Cd3Mg3Se5Te (Cm)

Cd3Mg3Se5Te was modelled from Cd3Zn3Se5Te (Cm; itself made from CdZnSe2 by substitution) by replacing Zn by Mg.

We optimised the atoms and lattice with plane-wave HSE06 in VASP, keeping the symmetry. For comparison we relaxed it with r2SCAN (VASP) and the machine-learned potential PET-MAD-S 1.6+D3(BJ).

Computing times, on virtual CPUs of a shared Intel Xeon server
Method | k-points | One run
HSE06 (VASP) | 3×3×3 | 4 min on 16 CPUs
r2SCAN (VASP) | 6×6×6 | 3.8 min on 12 CPUs
MS0 (VASP) | 6×6×6 | 7.1 min on 6 CPUs
PET-MAD-S 1.6+D3(BJ) | n/a | under 1 s on 1 CPU
One run is the wall time to compute the 12-atom cell from scratch, at fixed geometry with those k-points, plus any analysis of its bands, orbitals and charges, which differs between methods. Semilocal runs correct the energies, forces and stresses of HSE06 (VASP) for a coarse k-mesh, and a single run's time leaves them out.

Spin-orbit coupling is left out of the properties listed below, though the crystal holds Te. The HSE06 k-mesh is coarse, which can put its gap about 0.1 eV off.

The crystal is monoclinic (Cm). Its primitive cell in fractional coordinates:
a, b, c = 4.338, 7.482, 11.474 Å; α, β, γ = 77.25°, 100.9°, 106.85°
Mg 0.3339 0.502 0.1658
Mg 0.9973 0.5106 0.484
Mg 0.6728 0.4973 0.8483
Se 0.8352 0.3876 0.2827
Se 0.4976 0.8688 0.1263
Se 0.1641 0.8744 0.4539
Se 0.1717 0.3796 0.9638
Se 0.8291 0.8603 0.7979
Cd 0.6698 0.0089 0.3308
Cd 0.3249 0.9806 0.6692
Cd 0.0012 0.0007 0.0016
Te 0.5025 0.3792 0.6258

Property | HSE06 | r2SCAN | PET-MAD-S 1.6+D3(BJ)
Band gap (eV) | 2.09 | 1.67 | n/a
Formation energy (eV/atom) | −1.024 | −1.045 | −1.041
Volume per atom (Å³) | 28.71 | 28.62 | 28.13
Bulk modulus (GPa) | n/a | n/a | 48
Harmonic-mean electron mass (m_e) | n/a | 0.150 | n/a

In HSE06 the gap is direct; the valence edge is mainly Te p and Se p; the conduction edge is mainly Cd s and Se s. PBEsol in the program VASP disagrees on the band gap, giving 1.07 eV.

At 0 K, PET-MAD-S 1.6+D3(BJ) finds no imaginary vibration in a supercell of 24 atoms.